Relaxed structures: TiO2

In TiO2, every Ti atom was replaced by V or Nb. Each began in the structure of TiO2, and the atoms and the lattice relaxed within its symmetry.

NbO2 (I41/amd), held on the lattice of TiO2, relaxed in PBE (VASP):
{"group": "I4_1/amd", "origin": 2, "cell": {"a": 3.803, "c": 9.712}, "sites": [["Nb", "4b", 0, 0.25, 0.375], ["O", "8e", 0, 0.25, 0.1419]]}
